Relaxed structures: MgB2TiO6

In MgB2TiO6, one Mg atom in 4 was replaced by Ag or In. All runs used one cell of 40 atoms, in which the atoms and the lattice relaxed.

Ag substituting for Mg in MgB2TiO6 (R-3), 1 in 4, spin-polarized, relaxed in PBE (Quantum ESPRESSO):
{"group": "R-3", "cell": {"a": 9.441, "c": 14.916}, "sites": [["Ag", "3b", 0, 0, 0.5], ["B", "6c", 0, 0, 0.2547], ["B", "18f", 0.0045, 0.5031, 0.7445], ["Mg", "9d", 0, 0.5, 0.5], ["O", "18f", 0.0097, 0.3589, 0.2526], ["O", "18f", 0.0105, 0.8588, 0.2541], ["O", "18f", 0.0161, 0.8159, 0.5923], ["O", "18f", 0.0234, 0.1784, 0.0795], ["Ti", "3a", 0, 0, 0], ["Ti", "9e", 0, 0.5, 0]]}

In substituting for Mg in MgB2TiO6 (R-3), 1 in 4, spin-polarized, relaxed in PBE (Quantum ESPRESSO):
{"group": "R-3", "cell": {"a": 9.423, "c": 14.934}, "sites": [["B", "6c", 0, 0, 0.2542], ["B", "18f", 0.0043, 0.504, 0.7457], ["In", "3b", 0, 0, 0.5], ["Mg", "9d", 0, 0.5, 0.5], ["O", "18f", 0.0078, 0.3568, 0.2523], ["O", "18f", 0.0101, 0.8584, 0.2542], ["O", "18f", 0.0175, 0.8223, 0.5877], ["O", "18f", 0.0233, 0.1802, 0.0792], ["Ti", "3a", 0, 0, 0], ["Ti", "9e", 0, 0.5, 0]]}
